Orthorhombic Sr2NiSi from first principles

Sr2NiSi was derived from Sr2PtSi (Amm2) by replacing Pt by Ni.

Our DFT code relaxed the cell in r2SCAN, with our DFT code's soft PAW datasets, plane waves to 500 eV, Gaussian smearing of 0.1 eV. That geometry also served for RPA@r2SCAN (VASP). A copy was also relaxed with the hybrid HSE06 (our DFT code) and PBEsol (our DFT code).

Computing times, on virtual CPUs of a shared Intel Xeon server
Method | k-points | One run
r2SCAN (our DFT code) | 9×9×9 | 2.9 min on 1 CPU
PBEsol (our DFT code) | 9×9×9 | 1.8 min on 1 CPU
LAK (VASP) | 9×9×9 | not given
HSE06 (our DFT code) | 7×7×7 | 94 s on 4 CPUs
RPA@r2SCAN (VASP) | n/a | not given
PBEsol+DMFT (w2dynamics) | 8×8×8 | not given
One run is the wall time to compute the 4-atom cell from scratch, at fixed geometry with those k-points, plus any analysis of its bands, orbitals and charges, which differs between methods. The RPA's time for a cell covers about twenty starts of its program, on the primitive cell and several k-meshes, which count as one run. DMFT's k-points and times are for primitive cells, which can have fewer atoms, and one run covers its bands and all the iterations of its loop.

The properties listed below are for a state with no moment on Ni. The RPA's numerical error is about 5 meV per atom in a crystal with a clear gap and 15 in one without, or at times three times that, so it doesn't resolve smaller differences. Its formation energies count from magnetic elements whose own energies can be 0.1 to 0.2 eV per atom off. HSE06 tends to make a metal's bands too wide and its moments too large, so a GGA is often nearer to measurement. The density of states is a broadened average over interpolated bands, and can be 20% or more from the value at the Fermi level itself.

The crystal is orthorhombic (Amm2). Its primitive cell in extended XYZ format, in Å:
4
Lattice="4.3461 0 0 0 5.0927 -2.4521 0 5.0927 2.4521" pbc="T T T"
Si 2.173 3.897 0
Sr 0 0.008 0
Sr 2.173 7.144 0
Ni 0 3.294 0

At 0 K, r2SCAN finds no imaginary vibration at the zone centre, though HSE06 finds it unstable, with imaginary vibration at the zone centre (down to 33i cm⁻¹).

Property | Method and value
Formation energy (eV/atom) | r2SCAN gives −0.330, HSE06 gives −0.301, PBEsol gives −0.317, RPA@r2SCAN gives −0.285
Volume per atom (Å³) | r2SCAN gives 27.14, HSE06 gives 27.35, PBEsol gives 26.19
Bulk modulus (GPa) | PBEsol gives 40
Density of states at E_F (states/eV per atom) | r2SCAN gives 0.49, HSE06 gives 0.33, PBEsol gives 0.63
Shear modulus (GPa) | PBEsol gives 15
Debye temperature from elasticity (K) | PBEsol gives 217
Highest phonon at Γ (cm⁻¹) | r2SCAN gives 375, HSE06 gives 354, PBEsol gives 371

It has no band gap in r2SCAN. It has none in HSE06 either. Dynamical mean-field theory (PBEsol+DMFT in w2dynamics; U = 8.5 eV and J = 0.93 eV on Ni d) describes the paramagnet at 600 K. Such results depend on U and J. The paramagnet is a Fermi liquid. It has a mass enhancement of 1.1 and no large unscreened d moment.